Relaxed structures: Hf2Au

Biaxial strain was applied to Hf2Au in the (001) plane. Positive strain is tensile. The atoms and the rest of the lattice relaxed, so that the only stress is the imposed one.

Hf2Au (I4/mmm), -1.5% biaxial strain in the (001) plane, relaxed in PBEsol:
{"group": "I4/mmm", "cell": {"a": 3.161, "c": 11.783}, "sites": [["Au", "2a", 0, 0, 0], ["Hf", "4e", 0, 0, 0.3377]]}

Hf2Au (I4/mmm), -0.75% biaxial strain in the (001) plane, relaxed in PBEsol:
{"group": "I4/mmm", "cell": {"a": 3.185, "c": 11.669}, "sites": [["Au", "2a", 0, 0, 0], ["Hf", "4e", 0, 0, 0.3379]]}

Hf2Au (I4/mmm), +0.75% biaxial strain in the (001) plane, relaxed in PBEsol:
{"group": "I4/mmm", "cell": {"a": 3.233, "c": 11.44}, "sites": [["Au", "2a", 0, 0, 0], ["Hf", "4e", 0, 0, 0.3381]]}

Hf2Au (I4/mmm), +1.5% biaxial strain in the (001) plane, relaxed in PBEsol:
{"group": "I4/mmm", "cell": {"a": 3.257, "c": 11.325}, "sites": [["Au", "2a", 0, 0, 0], ["Hf", "4e", 0, 0, 0.3382]]}

Hf2Au (I4/mmm), +1.5% biaxial strain in the (001) plane, other dimensions held, relaxed in PBEsol:
{"group": "I4/mmm", "cell": {"a": 3.257, "c": 11.555}, "sites": [["Au", "2a", 0, 0, 0], ["Hf", "4e", 0, 0, 0.3381]]}
